Relaxed structures: Sr2Cu4Ga3Sn

One point defect at a time was put into Sr2Cu4Ga3Sn: Cu vacancy (site 1 of 3); Cu vacancy (site 3 of 3); Ga vacancy (4-fold site). The perfect cell has 30 atoms. Its lattice was held, and the atoms relaxed.

A neutral Cu vacancy (site 1 of 3) in Sr2Cu4Ga3Sn (P-4m2), 30-atom cell, relaxed in r2SCAN:
{"group": "C222", "cell": {"a": 6.17, "b": 18.511, "c": 10.27}, "sites": [["Cu", "2b", 0, 0.5, 0], ["Cu", "4g", 0, 0.1745, 0], ["Cu", "4g", 0, 0.3254, 0], ["Cu", "4k", 0.25, 0.25, 0.3652], ["Cu", "8l", 0.2486, 0.0819, 0.6516], ["Ga", "2c", 0, 0.5, 0.5], ["Ga", "4h", 0, 0.1642, 0.5], ["Ga", "4k", 0.25, 0.25, 0.1232], ["Ga", "8l", 0.243, 0.0841, 0.9038], ["Sn", "2d", 0, 0, 0.5], ["Sn", "4h", 0, 0.3376, 0.5], ["Sr", "4k", 0.25, 0.25, 0.7539], ["Sr", "8l", 0.2479, 0.082, 0.2344]]}

A neutral Cu vacancy (site 1 of 3) in Sr2Cu4Ga3Sn (P-4m2), 30-atom cell, relaxed in PBEsol:
{"group": "C222", "cell": {"a": 6.114, "b": 18.343, "c": 10.204}, "sites": [["Cu", "2b", 0, 0.5, 0], ["Cu", "4g", 0, 0.1754, 0], ["Cu", "4g", 0, 0.326, 0], ["Cu", "4k", 0.25, 0.25, 0.3659], ["Cu", "8l", 0.2478, 0.0817, 0.653], ["Ga", "2c", 0, 0.5, 0.5], ["Ga", "4h", 0, 0.1641, 0.5], ["Ga", "4k", 0.25, 0.25, 0.126], ["Ga", "8l", 0.2387, 0.0833, 0.9035], ["Sn", "2d", 0, 0, 0.5], ["Sn", "4h", 0, 0.3379, 0.5], ["Sr", "4k", 0.25, 0.25, 0.7542], ["Sr", "8l", 0.2498, 0.0823, 0.2342]]}

A neutral Cu vacancy (site 3 of 3) in Sr2Cu4Ga3Sn (P-4m2), 30-atom cell, relaxed in r2SCAN:
29
Lattice="4.3632 4.3632 0 -8.7264 4.3632 0 0 0 10.2697" pbc="T T T"
Cu -2.305 2.147 0.013
Cu 0.029 4.481 0.021
Cu -6.421 6.579 0.013
Cu -4.392 8.609 0.021
Ga -2.178 4.348 1.136
Ga -6.549 4.379 1.136
Ga 2.182 4.363 1.223
Sr 0 2.182 2.484
Sr -4.318 6.539 2.468
Sr -0.045 6.55 2.468
Cu -6.557 4.368 3.655
Cu -2.169 4.358 3.655
Cu 2.182 4.363 3.716
Ga -2.226 2.177 5.066
Sn -4.363 4.363 5.123
Ga -6.5 6.549 5.066
Ga -2.182 6.545 5.105
Sn 0.024 0.14 5.188
Sn -0.024 4.223 5.188
Cu 0.02 6.502 6.534
Cu -4.383 6.588 6.534
Sr -2.151 4.314 7.797
Sr -6.576 4.413 7.797
Sr 2.182 4.363 7.808
Ga -4.399 2.215 9.03
Ga -4.328 6.512 9.03
Ga 0 2.182 9.424
Cu -4.363 4.363 10.242
Cu -2.182 6.545 10.23

A neutral Cu vacancy (site 3 of 3) in Sr2Cu4Ga3Sn (P-4m2), 30-atom cell, relaxed in PBEsol:
29
Lattice="4.3235 4.3235 0 -8.647 4.3235 0 0 0 10.2037" pbc="T T T"
Cu -2.292 2.139 0.009
Cu 0.017 4.447 0.017
Cu -6.355 6.508 0.009
Cu -4.341 8.524 0.017
Ga -6.485 4.335 1.153
Ga -2.162 4.312 1.153
Ga 2.162 4.324 1.216
Sr 0 2.162 2.449
Sr -4.28 6.482 2.456
Sr -0.044 6.488 2.456
Cu -6.504 4.328 3.636
Cu -2.143 4.319 3.636
Cu 2.162 4.324 3.681
Ga -2.207 2.15 5.033
Ga -6.44 6.497 5.033
Sn -4.324 4.324 5.095
Ga -2.162 6.485 5.074
Sn 0.018 0.17 5.171
Sn -0.018 4.154 5.171
Cu 0.015 6.43 6.486
Cu -4.339 6.54 6.486
Sr -2.136 4.275 7.75
Sr 2.162 4.324 7.776
Sr -6.511 4.372 7.75
Ga -4.369 2.201 8.946
Ga -4.278 6.446 8.946
Ga 0 2.162 9.327
Cu -4.324 4.324 10.181
Cu -2.162 6.485 10.172

A neutral Ga vacancy (4-fold site) in Sr2Cu4Ga3Sn (P-4m2), 30-atom cell, relaxed in r2SCAN:
{"group": "C222", "cell": {"a": 6.17, "b": 18.511, "c": 10.27}, "sites": [["Cu", "2a", 0, 0, 0], ["Cu", "2b", 0, 0.5, 0], ["Cu", "4g", 0, 0.161, 0], ["Cu", "4g", 0, 0.3384, 0], ["Cu", "4k", 0.25, 0.25, 0.3514], ["Cu", "8l", 0.2284, 0.0903, 0.6406], ["Ga", "4h", 0, 0.1743, 0.5], ["Ga", "4k", 0.25, 0.25, 0.105], ["Ga", "8l", 0.2494, 0.0806, 0.8832], ["Sn", "2d", 0, 0, 0.5], ["Sn", "4h", 0, 0.3337, 0.5], ["Sr", "4k", 0.25, 0.25, 0.7657], ["Sr", "8l", 0.2443, 0.4182, 0.2478]]}

A neutral Ga vacancy (4-fold site) in Sr2Cu4Ga3Sn (P-4m2), 30-atom cell, relaxed in PBEsol:
{"group": "C222", "cell": {"a": 6.114, "b": 18.343, "c": 10.204}, "sites": [["Cu", "2a", 0, 0, 0], ["Cu", "2b", 0, 0.5, 0], ["Cu", "4g", 0, 0.1611, 0], ["Cu", "4g", 0, 0.3383, 0], ["Cu", "4k", 0.25, 0.25, 0.3513], ["Cu", "8l", 0.2291, 0.0899, 0.6412], ["Ga", "4h", 0, 0.1738, 0.5], ["Ga", "4k", 0.25, 0.25, 0.1065], ["Ga", "8l", 0.2495, 0.0807, 0.8817], ["Sn", "2d", 0, 0, 0.5], ["Sn", "4h", 0, 0.3342, 0.5], ["Sr", "4k", 0.25, 0.25, 0.7659], ["Sr", "8l", 0.2445, 0.4181, 0.2469]]}
